Crystal record: Pd5SnAs (P4/mmm)

Pd5SnAs was built from Pd5InAs (P4/mmm) by replacing In by Sn.

The geometry is from r2SCAN (our DFT code, 500 eV cutoff) under symmetry constraints. Single-point runs followed with the hybrid HSE06 (our DFT code). Values from PBEsol (our DFT code) follow a separate relaxation.

Computing times, on virtual CPUs of a shared Intel Xeon server
Method | k-points | One run
r2SCAN (our DFT code) | 10×10×6 | 94 s on 1 CPU
PBEsol (our DFT code) | 10×10×6 | 49 s on 1 CPU
MS-PBEl (VASP) | 10×10×6 | not given
r2SCAN+D3(BJ)-ATM (our DFT code) | 10×10×6 | 2.3 min on 1 CPU
HSE06 (our DFT code) | 8×8×5 | 65 s on 6 CPUs
HISS (our DFT code) | 8×8×5 | 67 s on 6 CPUs
One run is the wall time to compute the 7-atom cell from scratch, at fixed geometry with those k-points, plus any analysis of its bands, orbitals and charges, which differs between methods.

The resistivity is only the part that phonons cause in a perfect, ordered crystal, by the Boltzmann equation with harmonic phonons and no thermal expansion. In tests, half of 74 compounds measured 1.1 to 2 times r2SCAN's value, or 1.2 to 2.1 times PBEsol's, in part from their defects. A quarter measured more, carbides often several times as much, and a few about a third less than was computed. The mean over directions is the inverse of the mean conductivity, and is near a polycrystal's value. HSE06 tends to make a metal's bands too wide and its moments too large, so a GGA is often nearer to measurement. The density of states is a broadened average over interpolated bands, and can be 20% or more from the value at the Fermi level itself.

Tetragonal, P4/mmm (No. 123), with a = 4.029 Å, c = 7.006 Å
As 1b (0, 0, 1/2)
Pd 1a (0, 0, 0), 4i (0, 1/2, 0.287)
Sn 1c (1/2, 1/2, 0)

Property | Method and value
Formation energy (eV/atom) | r2SCAN gives −0.489, PBEsol gives −0.500
Volume per atom (Å³) | r2SCAN gives 16.25, PBEsol gives 15.90
Resistivity from phonons at 300 K (mean over directions), in μΩ cm | r2SCAN gives 22.1, PBEsol gives 18.8
Bulk modulus (GPa) | PBEsol gives 173
Density of states at E_F (states/eV per atom) | r2SCAN gives 0.48, HSE06 gives 0.38, PBEsol gives 0.48
Shear modulus (GPa) | PBEsol gives 47

It has no band gap in r2SCAN. It has none in HSE06 or HISS either.

At 0 K, r2SCAN finds no imaginary vibration in a supercell of 126 atoms.